Monoclinic Cu2GeS3 from first principles

This crystal was modelled from Cu2GeS3 (Imm2) by rearranging the Cu and Ge atoms into a pattern of space group Cm.

Method
We optimised the atoms and lattice with plane-wave r2SCAN in VASP, keeping the symmetry. For comparison we relaxed it with PBEsol (VASP) and the machine-learned potential PET-MAD-S 1.6.

Computing times, on virtual CPUs of a shared AMD EPYC server
Method | k-points | One run
r2SCAN (VASP) | 6×6×6 | not given
PBEsol (VASP) | 6×6×6 | not given
SCAN (GPAW) | 6×6×6 | 4.7 min on 8 CPUs
MS0 (VASP) | 6×6×6 | not given
HSE06 (our DFT code) | 6×6×6 | not given
PET-MAD-S 1.6 | n/a | under 1 s on 1 CPU
One run is the wall time to compute the 12-atom cell from scratch, at fixed geometry with those k-points, plus any analysis of its bands, orbitals and charges, which differs between methods.

The formation energy's elemental references include the S8 molecule. Optical values are for the mean permittivity over polarisations, from direct transitions, broadened by 0.1 eV or more, and lack excitons, local fields and phonons. They have a k-mesh of their own (8×8×8), which can leave them a few per cent off. Free electrons have Gaussian fillings of 0.2 eV here, and an assumed damping of 0.1 eV. In tests on known metals, the reflectance of orange or red light was typically 5 points off, but up to 30 in coloured ones such as copper and gold.

Properties
Property | Method and value
Formation energy (eV/atom) | r2SCAN gives −0.332, PBEsol gives −0.291, PET-MAD-S 1.6 gives −0.342
Volume per atom (Å³) | r2SCAN gives 18.50, PBEsol gives 18.18, PET-MAD-S 1.6 gives 18.49
Reflectance at 589 nm (%) | r2SCAN gives 26.5, PBEsol gives 29.4
Refractive index at 589 nm | r2SCAN gives 2.87, PBEsol gives 3.00

It has no band gap in r2SCAN, and the states at the Fermi level are mainly Cu d and S p. It has none in HSE06 either.

Experiment
A sample of this composition has been made, with a cell that fits Cc (quoted by Chen et al., 2017).

Stability
At 0 K, PET-MAD-S 1.6 finds no imaginary vibration at the zone centre. In r2SCAN another ordering, of space group Cc, lies 91 meV/atom lower.

Structure
data_Cu2GeS3
_symmetry_space_group_name_H-M 'Cm'
_symmetry_Int_Tables_number 8
_cell_length_a 6.534
_cell_length_b 11.226
_cell_length_c 6.433
_cell_angle_alpha 90
_cell_angle_beta 109.78
_cell_angle_gamma 90
loop_
_atom_site_label
_atom_site_fract_x
_atom_site_fract_y
_atom_site_fract_z
S1 0.2005 0.1654 0.1167
S2 0.2111 0.3316 0.6369
S3 0.7061 0 0.1242
S4 0.2074 0 0.6354
Cu1 0.8278 0 0.4936
Cu2 0.3453 0 0.0183
Cu3 0.3318 0.3357 0.0179
Ge1 0.3249 0.166 0.4812